Relaxed structures: AlAs

In AlAs, one Al atom in 18 was replaced by Co, Ni or Hg. All runs used one cell of 36 atoms, in which the atoms and the lattice relaxed.

Co substituting for Al in AlAs (P63/mmc), 1 in 18, relaxed in r2SCAN:
{"group": "R3m", "cell": {"a": 11.266, "c": 17.517}, "sites": [["Al", "3a", 0, 0, 0.1595], ["Al", "3a", 0, 0, 0.333], ["Al", "3a", 0, 0, 0.4987], ["Al", "3a", 0, 0, 0.6673], ["Al", "3a", 0, 0, 0.8378], ["Al", "18c", 0.0003, 0.3347, 0.9986], ["Al", "18c", 0.0003, 0.3334, 0.4996], ["As", "9b", 0.1072, 0.2145, 0.9231], ["As", "9b", 0.1092, 0.2184, 0.2471], ["As", "9b", 0.1096, 0.2192, 0.5824], ["As", "9b", 0.2215, 0.4429, 0.7447], ["As", "9b", 0.222, 0.4439, 0.0826], ["As", "9b", 0.2222, 0.4444, 0.4174], ["Co", "3a", 0, 0, 0.0076]]}

Co substituting for Al in AlAs (P63/mmc), 1 in 18, relaxed in PBEsol:
{"group": "R3m", "cell": {"a": 11.226, "c": 17.544}, "sites": [["Al", "3a", 0, 0, 0.1593], ["Al", "3a", 0, 0, 0.3339], ["Al", "3a", 0, 0, 0.4983], ["Al", "3a", 0, 0, 0.6666], ["Al", "3a", 0, 0, 0.8362], ["Al", "18c", 0.0007, 0.3362, 0.9979], ["Al", "18c", 0.001, 0.3354, 0.4996], ["As", "9b", 0.1044, 0.2088, 0.9259], ["As", "9b", 0.1082, 0.2164, 0.2464], ["As", "9b", 0.1095, 0.2189, 0.5817], ["As", "9b", 0.2208, 0.4415, 0.7437], ["As", "9b", 0.2214, 0.4427, 0.0828], ["As", "9b", 0.2221, 0.4443, 0.4169], ["Co", "3a", 0, 0, 0.0136]]}

Ni substituting for Al in AlAs (P63/mmc), 1 in 18, relaxed in r2SCAN:
{"group": "R-3m", "cell": {"a": 11.26, "c": 17.598}, "sites": [["Al", "3b", 0, 0, 0.5], ["Al", "6c", 0, 0, 0.1611], ["Al", "6c", 0, 0, 0.3327], ["Al", "18f", 0, 0.3342, 0], ["Al", "18g", 0, 0.3322, 0.5], ["As", "18h", 0.1099, 0.2198, 0.9205], ["As", "18h", 0.1103, 0.2206, 0.2487], ["As", "18h", 0.1106, 0.2212, 0.5834], ["Ni", "3a", 0, 0, 0]]}

Ni substituting for Al in AlAs (P63/mmc), 1 in 18, relaxed in PBEsol:
{"group": "R-3m", "cell": {"a": 11.218, "c": 17.624}, "sites": [["Al", "3b", 0, 0, 0.5], ["Al", "6c", 0, 0, 0.1606], ["Al", "6c", 0, 0, 0.3333], ["Al", "18f", 0, 0.3355, 0], ["Al", "18g", 0, 0.3339, 0.5], ["As", "18h", 0.1094, 0.2188, 0.922], ["As", "18h", 0.1097, 0.2194, 0.2485], ["As", "18h", 0.1108, 0.2216, 0.583], ["Ni", "3a", 0, 0, 0]]}

Hg substituting for Al in AlAs (P63/mmc), 1 in 18, relaxed in r2SCAN:
{"group": "R-3m", "cell": {"a": 11.315, "c": 17.905}, "sites": [["Al", "3b", 0, 0, 0.5], ["Al", "6c", 0, 0, 0.1669], ["Al", "6c", 0, 0, 0.3327], ["Al", "18f", 0, 0.3342, 0], ["Al", "18g", 0, 0.3258, 0.5], ["As", "18h", 0.1029, 0.5514, 0.5782], ["As", "18h", 0.1101, 0.555, 0.9172], ["As", "18h", 0.1106, 0.2212, 0.5843], ["Hg", "3a", 0, 0, 0]]}

Hg substituting for Al in AlAs (P63/mmc), 1 in 18, relaxed in PBEsol:
{"group": "R-3m", "cell": {"a": 11.26, "c": 17.962}, "sites": [["Al", "3b", 0, 0, 0.5], ["Al", "6c", 0, 0, 0.1666], ["Al", "6c", 0, 0, 0.3325], ["Al", "18f", 0, 0.3336, 0], ["Al", "18g", 0, 0.3256, 0.5], ["As", "18h", 0.1027, 0.5514, 0.5785], ["As", "18h", 0.1103, 0.5551, 0.917], ["As", "18h", 0.1105, 0.221, 0.5846], ["Hg", "3a", 0, 0, 0]]}
